Cubic NbTa2 from first principles

This crystal was derived from ZrTa2 (Fd-3m) by replacing Zr by Nb.

Structure relaxed by r2SCAN in our DFT code. Relaxed separately: the hybrid HSE06 (our DFT code).

Computing times, on virtual CPUs of a shared AMD EPYC server
Method | k-points | One run
r2SCAN (our DFT code) | 9×9×9 | 30 s on 1 CPU
rMS-RPBEl (VASP) | 9×9×9 | not given
SCAN (GPAW) | 9×9×9 | not given
HSE06 (our DFT code) | 7×7×7 | 45 s on 4 CPUs
PBEsol+DMFT (w2dynamics) | 12×12×12 | not given
One run is the wall time to compute the 6-atom cell from scratch, at fixed geometry with those k-points, plus any analysis of its bands, orbitals and charges, which differs between methods. DMFT's k-points and times are for primitive cells, which can have fewer atoms, and one run covers its bands and all the iterations of its loop.

The plasma energy is the unscreened one, from the bands' slopes on the Fermi surface, which was sampled on a fine grid of its own, and not on the k-mesh. It is not the plasmon's energy, which is shifted by transitions between bands. Among metals that have been measured, Drude fits to optical data mostly come within 10% of such values for simple and noble metals. They are up to about 40% lower for transition metals and their compounds, and lower still for strongly correlated ones. Spin-orbit coupling can matter with Ta: in tests on metals with 5d elements, it lowered the plasma energy by 5% typically and 17% at most. The resistivity is only the part that phonons cause in a perfect, ordered crystal, by the Boltzmann equation with harmonic phonons and no thermal expansion. In tests, half of 74 compounds measured 1.1 to 2 times r2SCAN's value, or 1.2 to 2.1 times PBEsol's, in part from their defects. A quarter measured more, carbides often several times as much, and a few about a third less than was computed. Spin-orbit coupling is left out, and can matter with Ta: in tests with Ta, W, Re, Ir and Pt, leaving it out put the resistivity 4 to 36% low. With a mean free path under about 3 nm a real metal's resistivity begins to saturate. That is left out, and may be why PBEsol puts titanium's and vanadium's about 25% high. Vanadium's is 60% high in r2SCAN, which makes its coupling too strong. HSE06 tends to make a metal's bands too wide and its moments too large, so a GGA is often nearer to measurement.

Property | Method and value
Formation energy (eV/atom) | r2SCAN gives 0.146, HSE06 gives 0.129
Volume per atom (Å³) | r2SCAN gives 18.82, HSE06 gives 18.71
Resistivity from phonons at 300 K (mean over directions), in μΩ cm | r2SCAN gives 81
Drude plasma energy (mean over directions), in eV | r2SCAN gives 3.48

It has no band gap in r2SCAN, and the states at the Fermi level are mainly Ta d and Nb d. It has none in HSE06 either. Dynamical mean-field theory (PBEsol+DMFT in w2dynamics; U = 3 eV and J = 0.48 eV on Nb d) describes the paramagnet at 600 K. Such results depend on U and J. The paramagnet is a Fermi liquid. It has a mass enhancement of 1.0 and no large unscreened d moment.

At 0 K, r2SCAN finds no imaginary vibration in a supercell of 48 atoms, though HSE06 finds it unstable, with imaginary vibration at the zone centre (down to 77i cm⁻¹). In r2SCAN it is unstable against its elements.

The crystal is cubic (Fd-3m). Its primitive cell in POSCAR format:
NbTa2
1.0
0 3.836 3.836
3.836 0 3.836
3.836 3.836 0
Nb Ta
2 4
Direct
0.75 0.75 0.75
0.5 0.5 0.5
0.125 0.125 0.125
0.625 0.125 0.125
0.125 0.125 0.625
0.125 0.625 0.125